Computed properties of Sc6P2As3Sb (C2/m)

The starting structure is a calculated one from the Alexandria database (agm004618554).

Method
Structure relaxed by r2SCAN in our DFT code. Relaxed separately: the hybrid HSE06 (our DFT code) and PBEsol (our DFT code).

Computing times, on virtual CPUs of a shared AMD EPYC server
Method | k-points | One run
r2SCAN (our DFT code) | 8×4×8 | 2.4 min on 1 CPU
PBEsol (our DFT code) | 8×4×8 | 1.7 min on 1 CPU
r2SCAN-L (VASP) | 8×4×8 | not given
r2SCAN+SOC (our DFT code) | 8×4×8 | 84 s on 6 CPUs
HSE06 (our DFT code) | 8×4×8 | 60 s on 12 CPUs
HISS+SOC (our DFT code) | 8×4×8 | 7.7 min on 16 CPUs
One run is the wall time to compute the 12-atom cell from scratch, at fixed geometry with those k-points, plus any analysis of its bands, orbitals and charges, which differs between methods.

The formation energy's elemental references include orthorhombic P. HSE06 tends to make a metal's bands too wide and its moments too large, so a GGA is often nearer to measurement. The density of states is a broadened average over interpolated bands, and can be 20% or more from the value at the Fermi level itself.

Structure
The crystal is monoclinic (C2/m). Its primitive cell in fractional coordinates:
a, b, c = 3.874, 7.797, 8.675 Å; α, β, γ = 102.69°, 102.9°, 90°
P 0.3317 0.6639 0.6635
P 0.6683 0.3361 0.3365
Sc 0.17 0.5798 0.34
Sc 0.83 0.4202 0.66
Sc 0.1739 0.0941 0.3479
Sc 0.8261 0.9059 0.6521
Sc 0.4962 0.733 0.9924
Sc 0.5038 0.267 0.0076
As 0 0.5 0
As 0.3356 0.1682 0.6712
As 0.6644 0.8318 0.3288
Sb 0 0 0

Stability
At 0 K, PBEsol finds no imaginary vibration at the zone centre.

Properties
Formation energy (eV/atom): r2SCAN gives −1.538, HSE06 gives −1.532, PBEsol gives −1.365
Volume per atom (Å³): r2SCAN gives 20.74, HSE06 gives 20.62, PBEsol gives 19.97
Bulk modulus (GPa): r2SCAN gives 90, PBEsol gives 91
Density of states within 0.4 eV of E_F (states/eV per atom): r2SCAN gives 0.13, HSE06 gives 0.09, PBEsol gives 0.17
Shear modulus (GPa): r2SCAN gives 57, PBEsol gives 55
Debye temperature from elasticity (K): r2SCAN gives 427, PBEsol gives 415

It has no band gap in r2SCAN. It has none in HSE06 or HISS+SOC either.